Relaxed structures: NbCr2C2

A uniaxial stress strained NbCr2C2 along [1-100]. Positive strain is tensile. Indices refer to the conventional cell of the ordered crystal (R-3m). The atoms and the rest of the lattice relaxed, so that the only stress is the imposed one.

NbCr2C2 (R-3m), relaxed in AM05 (VASP):
{"group": "R-3m", "cell": {"a": 2.96, "c": 20.44}, "sites": [["C", "6c", 0, 0, 0.4029], ["Cr", "6c", 0, 0, 0.2182], ["Nb", "3a", 0, 0, 0]]}

NbCr2C2 (R-3m), relaxed in r2SCAN+SOC (our DFT code):
{"group": "R-3m", "cell": {"a": 2.971, "c": 20.578}, "sites": [["C", "6c", 0, 0, 0.4027], ["Cr", "6c", 0, 0, 0.2187], ["Nb", "3a", 0, 0, 0]]}

NbCr2C2 (R-3m), relaxed in mBEEF (VASP):
{"group": "R-3m", "cell": {"a": 2.96, "c": 20.42}, "sites": [["C", "6c", 0, 0, 0.4023], ["Cr", "6c", 0, 0, 0.2184], ["Nb", "3a", 0, 0, 0]]}

NbCr2C2 (R-3m), -0.75% uniaxial strain along [1-100], relaxed in r2SCAN (our DFT code):
{"group": "C2/m", "cell": {"a": 5.108, "b": 2.975, "c": 7.089, "beta": 104.0}, "sites": [["C", "4i", 0.0965, 0.5, 0.7922], ["Cr", "4i", 0.2164, 0, 0.6559], ["Nb", "2a", 0, 0, 0]]}

NbCr2C2 (R-3m), -0.75% uniaxial strain along [1-100], relaxed in PBEsol (our DFT code):
{"group": "C2/m", "cell": {"a": 5.074, "b": 2.955, "c": 7.047, "beta": 103.88}, "sites": [["C", "4i", 0.0972, 0.5, 0.7931], ["Cr", "4i", 0.217, 0, 0.6551], ["Nb", "2a", 0, 0, 0]]}

NbCr2C2 (R-3m), -0.75% uniaxial strain along [1-100], relaxed in HISS (our DFT code) (doubtful: this method may have relaxed the cell to another structure than the given one):
{"group": "C2/m", "cell": {"a": 5.054, "b": 2.955, "c": 7.215, "beta": 109.05}, "sites": [["C", "4i", 0.0675, 0.5, 0.7919], ["Cr", "4i", 0.1619, 0, 0.6567], ["Nb", "2a", 0, 0, 0]]}

NbCr2C2 (R-3m), +0.75% uniaxial strain along [1-100], relaxed in r2SCAN (our DFT code):
{"group": "C2/m", "cell": {"a": 5.185, "b": 2.968, "c": 7.054, "beta": 104.05}, "sites": [["C", "4i", 0.0983, 0.5, 0.7918], ["Cr", "4i", 0.2214, 0, 0.6567], ["Nb", "2a", 0, 0, 0]]}

NbCr2C2 (R-3m), +0.75% uniaxial strain along [1-100], relaxed in PBEsol (our DFT code):
{"group": "C2/m", "cell": {"a": 5.151, "b": 2.949, "c": 7.018, "beta": 104.12}, "sites": [["C", "4i", 0.0983, 0.5, 0.7928], ["Cr", "4i", 0.2203, 0, 0.6558], ["Nb", "2a", 0, 0, 0]]}

NbCr2C2 (R-3m), +1.5% uniaxial strain along [1-100], relaxed in r2SCAN (VASP) (doubtful):
{"group": "C2/m", "cell": {"a": 5.234, "b": 2.969, "c": 6.996, "beta": 102.9}, "sites": [["C", "4i", 0.105, 0.5, 0.7926], ["Cr", "4i", 0.2363, 0, 0.6566], ["Nb", "2a", 0, 0, 0]]}

NbCr2C2 (R-3m), +1.5% uniaxial strain along [1-100], relaxed in PBEsol (our DFT code):
{"group": "C2/m", "cell": {"a": 5.189, "b": 2.946, "c": 7.0, "beta": 104.18}, "sites": [["C", "4i", 0.099, 0.5, 0.7925], ["Cr", "4i", 0.2224, 0, 0.6563], ["Nb", "2a", 0, 0, 0]]}

NbCr2C2 (R-3m), +1.5% uniaxial strain along [1-100], relaxed in AM05 (VASP):
{"group": "C2/m", "cell": {"a": 5.204, "b": 2.954, "c": 6.989, "beta": 104.2}, "sites": [["C", "4i", 0.0987, 0.5, 0.791], ["Cr", "4i", 0.2227, 0, 0.6554], ["Nb", "2a", 0, 0, 0]]}

NbCr2C2 (R-3m), +1.5% uniaxial strain along [1-100], relaxed in r2SCAN+SOC (our DFT code) (doubtful: this method may have relaxed the cell to another structure than the given one):
{"group": "C2/m", "cell": {"a": 5.224, "b": 2.964, "c": 7.016, "beta": 103.41}, "sites": [["C", "4i", 0.1021, 0.5, 0.7915], ["Cr", "4i", 0.2311, 0, 0.6571], ["Nb", "2a", 0, 0, 0]]}

NbCr2C2 (R-3m), +1.5% uniaxial strain along [1-100], relaxed in LDA (SIESTA):
{"group": "C2/m", "cell": {"a": 5.165, "b": 2.932, "c": 6.955, "beta": 104.23}, "sites": [["C", "4i", 0.0985, 0.5, 0.7911], ["Cr", "4i", 0.2219, 0, 0.6544], ["Nb", "2a", 0, 0, 0]]}

NbCr2C2 (R-3m), +1.5% uniaxial strain along [1-100], other dimensions held, relaxed in r2SCAN (our DFT code):
{"group": "C2/m", "cell": {"a": 5.224, "b": 2.971, "c": 7.078, "beta": 104.24}, "sites": [["C", "4i", 0.0983, 0.5, 0.792], ["Cr", "4i", 0.2218, 0, 0.6577], ["Nb", "2a", 0, 0, 0]]}

NbCr2C2 (R-3m), +1.5% uniaxial strain along [1-100], other dimensions held, relaxed in PBEsol (our DFT code):
{"group": "C2/m", "cell": {"a": 5.189, "b": 2.952, "c": 7.04, "beta": 104.22}, "sites": [["C", "4i", 0.0986, 0.5, 0.793], ["Cr", "4i", 0.2214, 0, 0.6569], ["Nb", "2a", 0, 0, 0]]}

NbCr2C2 (R-3m), +1.5% uniaxial strain along [1-100], other dimensions held, relaxed in HISS (our DFT code) (doubtful: a control may not isolate what it is meant to, or may not be quite as described):
{"group": "C2/m", "cell": {"a": 5.163, "b": 2.937, "c": 7.045, "beta": 104.14}, "sites": [["C", "4i", 0.0989, 0.5, 0.7916], ["Cr", "4i", 0.224, 0, 0.6603], ["Nb", "2a", 0, 0, 0]]}
